Relaxed structures: CrWTiHf2N5

In CrWTiHf2N5, every Cr atom was replaced by Al, V or Mo. Each began in the structure of CrWTiHf2N5, and the atoms and the lattice relaxed within its symmetry.

CrWTiHf2N5 (Imm2), spin-polarized, relaxed in PBEsol (VASP):
{"group": "Imm2", "cell": {"a": 3.082, "b": 4.327, "c": 15.177}, "sites": [["Cr", "2a", 0, 0, 0.1905], ["Hf", "2a", 0, 0, 0.0054], ["Hf", "2a", 0, 0, 0.3915], ["N", "2b", 0, 0.5, 0.003], ["N", "2b", 0, 0.5, 0.2028], ["N", "2b", 0, 0.5, 0.403], ["N", "2b", 0, 0.5, 0.6051], ["N", "2b", 0, 0.5, 0.7857], ["Ti", "2a", 0, 0, 0.6109], ["W", "2a", 0, 0, 0.802]]}

AlWTiHf2N5 (Imm2), held on the lattice of CrWTiHf2N5, relaxed in PBEsol (VASP):
{"group": "Imm2", "cell": {"a": 3.082, "b": 4.327, "c": 15.178}, "sites": [["Al", "2a", 0, 0, 0.1971], ["Hf", "2a", 0, 0, 0.0028], ["Hf", "2a", 0, 0, 0.395], ["N", "2b", 0, 0.5, 0.0019], ["N", "2b", 0, 0.5, 0.2012], ["N", "2b", 0, 0.5, 0.4036], ["N", "2b", 0, 0.5, 0.6086], ["N", "2b", 0, 0.5, 0.7838], ["Ti", "2a", 0, 0, 0.6022], ["W", "2a", 0, 0, 0.8039]]}
